Relaxed structures: Al6C3N2

In Al6C3N2, one Al atom in 24 (next to 1 N) was replaced by Be, Ti or Ir. All runs used one cell of 44 atoms, in which the atoms and the lattice relaxed.

Be substituting for Al (next to 1 N) in Al6C3N2 (R-3m), 1 in 24, relaxed in r2SCAN:
{"group": "R3m", "cell": {"a": 6.498, "c": 39.91}, "sites": [["Al", "3a", 0, 0, 0.0858], ["Al", "3a", 0, 0, 0.1892], ["Al", "3a", 0, 0, 0.309], ["Al", "3a", 0, 0, 0.8103], ["Al", "3a", 0, 0, 0.9148], ["Al", "9b", 0.01, 0.505, 0.3105], ["Al", "9b", 0.1669, 0.3337, 0.5226], ["Al", "9b", 0.167, 0.334, 0.2474], ["Al", "9b", 0.1671, 0.3341, 0.1433], ["Al", "9b", 0.1675, 0.335, 0.0241], ["Al", "9b", 0.1693, 0.3385, 0.4184], ["Be", "3a", 0, 0, 0.6926], ["C", "3a", 0, 0, 0.0004], ["C", "3a", 0, 0, 0.1347], ["C", "3a", 0, 0, 0.8657], ["C", "9b", 0.0025, 0.5012, 0.0002], ["C", "9b", 0.1669, 0.3337, 0.1985], ["C", "9b", 0.1672, 0.3343, 0.4676], ["N", "3a", 0, 0, 0.2632], ["N", "3a", 0, 0, 0.734], ["N", "9b", 0.0003, 0.5001, 0.7365], ["N", "9b", 0.0014, 0.5007, 0.2643]]}

Be substituting for Al (next to 1 N) in Al6C3N2 (R-3m), 1 in 24, relaxed in PBEsol:
{"group": "R3m", "cell": {"a": 6.504, "c": 39.942}, "sites": [["Al", "3a", 0, 0, 0.0859], ["Al", "3a", 0, 0, 0.1892], ["Al", "3a", 0, 0, 0.309], ["Al", "3a", 0, 0, 0.8103], ["Al", "3a", 0, 0, 0.9148], ["Al", "9b", 0.0098, 0.5049, 0.3105], ["Al", "9b", 0.1669, 0.3338, 0.5227], ["Al", "9b", 0.167, 0.334, 0.2474], ["Al", "9b", 0.1671, 0.3342, 0.1432], ["Al", "9b", 0.1674, 0.3349, 0.0242], ["Al", "9b", 0.1696, 0.3392, 0.4184], ["Be", "3a", 0, 0, 0.6922], ["C", "3a", 0, 0, 0.0004], ["C", "3a", 0, 0, 0.1348], ["C", "3a", 0, 0, 0.8657], ["C", "9b", 0.0018, 0.5009, 0.0003], ["C", "9b", 0.1669, 0.3337, 0.1985], ["C", "9b", 0.1672, 0.3345, 0.4676], ["N", "3a", 0, 0, 0.2631], ["N", "3a", 0, 0, 0.7338], ["N", "9b", 0.0003, 0.5002, 0.7367], ["N", "9b", 0.0014, 0.5007, 0.2642]]}

Be substituting for Al (next to 1 N) in Al6C3N2 (R-3m), 1 in 24, relaxed in r2SCAN+D3(BJ)-ATM:
{"group": "R3m", "cell": {"a": 6.482, "c": 39.803}, "sites": [["Al", "3a", 0, 0, 0.0852], ["Al", "3a", 0, 0, 0.1897], ["Al", "3a", 0, 0, 0.691], ["Al", "3a", 0, 0, 0.8108], ["Al", "3a", 0, 0, 0.9141], ["Al", "9b", 0.0004, 0.5002, 0.8107], ["Al", "9b", 0.0006, 0.5003, 0.0859], ["Al", "9b", 0.0008, 0.5004, 0.19], ["Al", "9b", 0.0017, 0.5008, 0.3092], ["Al", "9b", 0.0053, 0.5026, 0.9149], ["Al", "9b", 0.1716, 0.3433, 0.0229], ["Be", "3a", 0, 0, 0.3075], ["C", "3a", 0, 0, 0.1343], ["C", "3a", 0, 0, 0.8653], ["C", "3a", 0, 0, 0.9996], ["C", "9b", 0.0004, 0.5002, 0.1348], ["C", "9b", 0.001, 0.5005, 0.8657], ["C", "9b", 0.1678, 0.3357, 0.3331], ["N", "3a", 0, 0, 0.266], ["N", "3a", 0, 0, 0.7368], ["N", "9b", 0.1668, 0.3336, 0.5968], ["N", "9b", 0.1673, 0.3347, 0.0691]]}

Ti substituting for Al (next to 1 N) in Al6C3N2 (R-3m), 1 in 24, spin-polarized, relaxed in r2SCAN:
{"group": "R3m", "cell": {"a": 6.529, "c": 40.259}, "sites": [["Al", "3a", 0, 0, 0.0868], ["Al", "3a", 0, 0, 0.1899], ["Al", "3a", 0, 0, 0.3082], ["Al", "3a", 0, 0, 0.8104], ["Al", "3a", 0, 0, 0.9132], ["Al", "9b", 0, 0.5, 0.9131], ["Al", "9b", 0.0009, 0.5005, 0.8111], ["Al", "9b", 0.0054, 0.5027, 0.0874], ["Al", "9b", 0.1668, 0.3337, 0.5229], ["Al", "9b", 0.167, 0.334, 0.0239], ["Al", "9b", 0.1671, 0.3342, 0.6423], ["C", "3a", 0, 0, 0.1348], ["C", "3a", 0, 0, 0.8652], ["C", "3a", 0, 0, 0.9998], ["C", "9b", 0.001, 0.5005, 0.1352], ["C", "9b", 0.0076, 0.5038, 0.9989], ["C", "9b", 0.1668, 0.3336, 0.1984], ["N", "3a", 0, 0, 0.2628], ["N", "3a", 0, 0, 0.7386], ["N", "9b", 0.1667, 0.3334, 0.5969], ["N", "9b", 0.1671, 0.3341, 0.0695], ["Ti", "3a", 0, 0, 0.6918]]}

Ti substituting for Al (next to 1 N) in Al6C3N2 (R-3m), 1 in 24, spin-polarized, relaxed in PBEsol (doubtful):
{"group": "R3m", "cell": {"a": 6.533, "c": 40.26}, "sites": [["Al", "3a", 0, 0, 0.0868], ["Al", "3a", 0, 0, 0.1897], ["Al", "3a", 0, 0, 0.6916], ["Al", "3a", 0, 0, 0.8102], ["Al", "3a", 0, 0, 0.9131], ["Al", "9b", 0.0004, 0.5002, 0.8104], ["Al", "9b", 0.0015, 0.5007, 0.6911], ["Al", "9b", 0.1667, 0.3334, 0.4201], ["Al", "9b", 0.167, 0.334, 0.5224], ["Al", "9b", 0.1671, 0.3341, 0.6425], ["Al", "9b", 0.1695, 0.339, 0.2461], ["C", "3a", 0, 0, 0.0001], ["C", "3a", 0, 0, 0.1349], ["C", "3a", 0, 0, 0.8651], ["C", "9b", 0.0003, 0.5001, 0.1349], ["C", "9b", 0.167, 0.334, 0.1983], ["C", "9b", 0.1693, 0.3386, 0.3341], ["N", "3a", 0, 0, 0.2623], ["N", "3a", 0, 0, 0.7371], ["N", "9b", 0.0001, 0.5001, 0.7366], ["N", "9b", 0.0005, 0.5002, 0.2636], ["Ti", "3a", 0, 0, 0.3088]]}

Ti substituting for Al (next to 1 N) in Al6C3N2 (R-3m), 1 in 24, spin-polarized, relaxed in r2SCAN+D3(BJ)-ATM:
{"group": "R3m", "cell": {"a": 6.512, "c": 40.154}, "sites": [["Al", "3a", 0, 0, 0.0868], ["Al", "3a", 0, 0, 0.1899], ["Al", "3a", 0, 0, 0.3081], ["Al", "3a", 0, 0, 0.8104], ["Al", "3a", 0, 0, 0.9132], ["Al", "9b", 0.0009, 0.5005, 0.8111], ["Al", "9b", 0.0055, 0.5027, 0.0874], ["Al", "9b", 0.1667, 0.3334, 0.2465], ["Al", "9b", 0.1668, 0.3337, 0.5229], ["Al", "9b", 0.167, 0.334, 0.0239], ["Al", "9b", 0.1671, 0.3342, 0.6423], ["C", "3a", 0, 0, 0.1348], ["C", "3a", 0, 0, 0.8652], ["C", "3a", 0, 0, 0.9998], ["C", "9b", 0.001, 0.5005, 0.1352], ["C", "9b", 0.0076, 0.5038, 0.9989], ["C", "9b", 0.1668, 0.3336, 0.1984], ["N", "3a", 0, 0, 0.2627], ["N", "3a", 0, 0, 0.7387], ["N", "9b", 0.1667, 0.3334, 0.5969], ["N", "9b", 0.1671, 0.3341, 0.0695], ["Ti", "3a", 0, 0, 0.6919]]}

Ir substituting for Al (next to 1 N) in Al6C3N2 (R-3m), 1 in 24, spin-polarized, relaxed in r2SCAN:
{"group": "R3m", "cell": {"a": 6.534, "c": 40.121}, "sites": [["Al", "3a", 0, 0, 0.086], ["Al", "3a", 0, 0, 0.1901], ["Al", "3a", 0, 0, 0.3072], ["Al", "3a", 0, 0, 0.81], ["Al", "3a", 0, 0, 0.9146], ["Al", "9b", 0.0008, 0.5004, 0.8108], ["Al", "9b", 0.0012, 0.5006, 0.0863], ["Al", "9b", 0.0044, 0.5022, 0.31], ["Al", "9b", 0.1671, 0.3343, 0.5228], ["Al", "9b", 0.1673, 0.3347, 0.2472], ["Al", "9b", 0.1688, 0.3376, 0.0241], ["C", "3a", 0, 0, 0.0003], ["C", "3a", 0, 0, 0.1348], ["C", "3a", 0, 0, 0.8658], ["C", "9b", 0.0011, 0.5005, 0.1351], ["C", "9b", 0.0216, 0.5108, 0.9987], ["C", "9b", 0.167, 0.3341, 0.1985], ["Ir", "3a", 0, 0, 0.6875], ["N", "3a", 0, 0, 0.2617], ["N", "3a", 0, 0, 0.7396], ["N", "9b", 0.0011, 0.5006, 0.264], ["N", "9b", 0.1672, 0.3344, 0.07]]}

Ir substituting for Al (next to 1 N) in Al6C3N2 (R-3m), 1 in 24, spin-polarized, relaxed in PBEsol (doubtful):
{"group": "R3m", "cell": {"a": 6.537, "c": 40.126}, "sites": [["Al", "3a", 0, 0, 0.0859], ["Al", "3a", 0, 0, 0.1901], ["Al", "3a", 0, 0, 0.3073], ["Al", "3a", 0, 0, 0.8099], ["Al", "3a", 0, 0, 0.9146], ["Al", "9b", 0.0008, 0.5004, 0.8107], ["Al", "9b", 0.0017, 0.5009, 0.0861], ["Al", "9b", 0.0032, 0.5016, 0.3101], ["Al", "9b", 0.1671, 0.3343, 0.5229], ["Al", "9b", 0.1674, 0.3347, 0.2473], ["Al", "9b", 0.1685, 0.3371, 0.0241], ["C", "3a", 0, 0, 0.0002], ["C", "3a", 0, 0, 0.1348], ["C", "3a", 0, 0, 0.8657], ["C", "9b", 0.0009, 0.5004, 0.1351], ["C", "9b", 0.0187, 0.5093, 0.9987], ["C", "9b", 0.1671, 0.3341, 0.1985], ["Ir", "3a", 0, 0, 0.6882], ["N", "3a", 0, 0, 0.2616], ["N", "3a", 0, 0, 0.7394], ["N", "9b", 0.001, 0.5005, 0.2639], ["N", "9b", 0.1672, 0.3344, 0.0701]]}

Ir substituting for Al (next to 1 N) in Al6C3N2 (R-3m), 1 in 24, spin-polarized, relaxed in r2SCAN+D3(BJ)-ATM:
{"group": "R3m", "cell": {"a": 6.517, "c": 40.018}, "sites": [["Al", "3a", 0, 0, 0.086], ["Al", "3a", 0, 0, 0.1901], ["Al", "3a", 0, 0, 0.3071], ["Al", "3a", 0, 0, 0.8099], ["Al", "3a", 0, 0, 0.9146], ["Al", "9b", 0.0009, 0.5004, 0.8108], ["Al", "9b", 0.0015, 0.5007, 0.0863], ["Al", "9b", 0.0045, 0.5022, 0.31], ["Al", "9b", 0.1671, 0.3343, 0.5228], ["Al", "9b", 0.1674, 0.3347, 0.2472], ["Al", "9b", 0.1688, 0.3376, 0.0241], ["C", "3a", 0, 0, 0.0003], ["C", "3a", 0, 0, 0.1348], ["C", "3a", 0, 0, 0.8657], ["C", "9b", 0.0011, 0.5006, 0.1351], ["C", "9b", 0.0213, 0.5106, 0.9986], ["C", "9b", 0.167, 0.3341, 0.1985], ["Ir", "3a", 0, 0, 0.6878], ["N", "3a", 0, 0, 0.2617], ["N", "3a", 0, 0, 0.7398], ["N", "9b", 0.0011, 0.5006, 0.264], ["N", "9b", 0.1673, 0.3345, 0.07]]}
